BAl6PAs6 (Imm2)

BAl6PAs6 was derived from GaAl6PAs6 (Imm2; itself made from AlAs by substitution) by replacing Ga by B.

The geometry is from PBE (VASP, 520 eV cutoff) under symmetry constraints. Single-point runs followed with r2SCAN (VASP). Values from the machine-learned potential PET-MAD-S 1.6 follow a separate relaxation.

Computing times, on virtual CPUs of a shared server
Method | k-points | One run
PBE (VASP) | 6×6×6 | 3.4 min on 2 CPUs
r2SCAN (VASP) | 6×6×6 | 13 min on 4 CPUs
PET-MAD-S 1.6 | n/a | under 1 s on 1 CPU
One run is the wall time to compute the 14-atom cell from scratch, at fixed geometry with those k-points, plus any analysis of its bands, orbitals and charges, which differs between methods.

The formation energy's elemental references include orthorhombic P.

Property | Method and value
Band gap (eV) | PBE gives 0.97, r2SCAN gives 1.22
Formation energy (eV/atom) | PBE gives −0.347, PET-MAD-S 1.6 gives −0.464
Volume per atom (Å³) | PBE gives 21.72, PET-MAD-S 1.6 gives 21.20
Bulk modulus (GPa) | PET-MAD-S 1.6 gives 75
Harmonic-mean electron mass (m_e) | PBE gives 0.240, r2SCAN gives 0.282

In PBE the gap is direct; the valence edge is mainly As p; the conduction edge is mainly B s and As p. Local-orbital WC in the program SIESTA disagrees on the harmonic-mean electron mass, giving 0.389 m_e.

At 0 K, PET-MAD-S 1.6 finds no imaginary vibration in a supercell of 56 atoms.

The crystal is orthorhombic (Imm2). Its primitive cell in POSCAR format:
BAl6PAs6
1.0
0 3.9243 0
3.9244 0 0
-1.9622 -1.9621 -19.746
Al P B As
6 1 1 6
Direct
0.0014 0.0014 0.0028
0.5759 0.5759 0.1517
0.7083 0.7083 0.4166
0.2828 0.2828 0.5657
0.8575 0.8575 0.715
0.4321 0.4321 0.8641
0.4667 0.9667 0.9334
0.1421 0.1421 0.2841
0.0387 0.5387 0.0773
0.6136 0.1136 0.2272
0.1705 0.6705 0.3411
0.7455 0.2455 0.491
0.3202 0.8202 0.6403
0.8948 0.3948 0.7896